Tetragonal Sc2TiAlC from first principles

Sc2TiAlC was modelled from Sc2ZrAlC (P4/mmm) by replacing Zr by Ti.

We optimised the atoms and lattice with plane-wave r2SCAN in our DFT code, keeping the symmetry. For comparison we relaxed it with PBEsol (our DFT code).

Computing times, on virtual CPUs of a shared AMD EPYC server
Method | k-points | One run
r2SCAN (our DFT code) | 8×8×8 | 24 s on 1 CPU
PBEsol (our DFT code) | 8×8×8 | 17 s on 1 CPU
r2SCAN+SOC (our DFT code) | 8×8×8 | 49 s on 1 CPU
MS1 (VASP) | 8×8×8 | not given
HSE06 (our DFT code) | 7×7×7 | 47 s on 2 CPUs
HSE12s (our DFT code) | 7×7×7 | 45 s on 2 CPUs
RPA@r2SCAN (VASP) | n/a | not given
PBEsol+DMFT (w2dynamics) | 12×12×12 | not given
One run is the wall time to compute the 5-atom cell from scratch, at fixed geometry with those k-points, plus any analysis of its bands, orbitals and charges, which differs between methods. The RPA's time for a cell covers about twenty starts of its program, on the primitive cell and several k-meshes, which count as one run. DMFT's k-points and times are for primitive cells, which can have fewer atoms, and one run covers its bands and all the iterations of its loop.

The formation energy's elemental references include diamond-cubic C. The plasma energy is the unscreened one, from the bands' slopes on the Fermi surface, which was sampled on a fine grid of its own, and not on the k-mesh. It is not the plasmon's energy, which is shifted by transitions between bands. Among metals that have been measured, Drude fits to optical data mostly come within 10% of such values for simple and noble metals. They are up to about 40% lower for transition metals and their compounds, and lower still for strongly correlated ones. The mean over directions is a root mean square. The resistivity is only the part that phonons cause in a perfect, ordered crystal, by the Boltzmann equation with harmonic phonons and no thermal expansion. In tests, half of 74 compounds measured 1.1 to 2 times r2SCAN's value, or 1.2 to 2.1 times PBEsol's, in part from their defects. A quarter measured more, carbides often several times as much, and a few about a third less than was computed. The mean over directions is the inverse of the mean conductivity, and is near a polycrystal's value.

Formation energy (eV/atom): r2SCAN gives −0.691, PBEsol gives −0.606
Volume per atom (Å³): r2SCAN gives 16.86, PBEsol gives 16.49
Resistivity from phonons at 300 K (mean over directions), in μΩ cm: r2SCAN gives 29.7, PBEsol gives 30.9
Drude plasma energy (mean over directions), in eV: r2SCAN gives 2.99, PBEsol gives 2.95

It has no band gap in r2SCAN, and the states at the Fermi level are mainly Ti d and Sc d. It has none in HSE06 or HSE12s either. Dynamical mean-field theory (PBEsol+DMFT in w2dynamics; U = 3.7 eV and J = 0.57 eV on Ti d) describes the paramagnet at 600 K. Such results depend on U and J. The paramagnet is a Fermi liquid. It has a mass enhancement of 1.1 and no large unscreened d moment.

At 0 K, r2SCAN finds no imaginary vibration in a supercell of 135 atoms. The RPA's numerical error is about 5 meV per atom in a crystal with a clear gap and 15 in one without, or at times three times that, so it doesn't resolve smaller differences. In RPA@r2SCAN (VASP), at the r2SCAN geometry, this crystal's formation energy from the elements is −0.624 eV/atom.

The crystal is tetragonal (P4/mmm). Its primitive cell in POSCAR format:
Sc2TiAlC
1.0
4.4607 0 0
0 4.4607 0
0 0 4.2367
C Al Sc Ti
1 1 2 1
Direct
0 0 0.5
0.5 0.5 0
0 0.5 0.5
0.5 0 0.5
0 0 0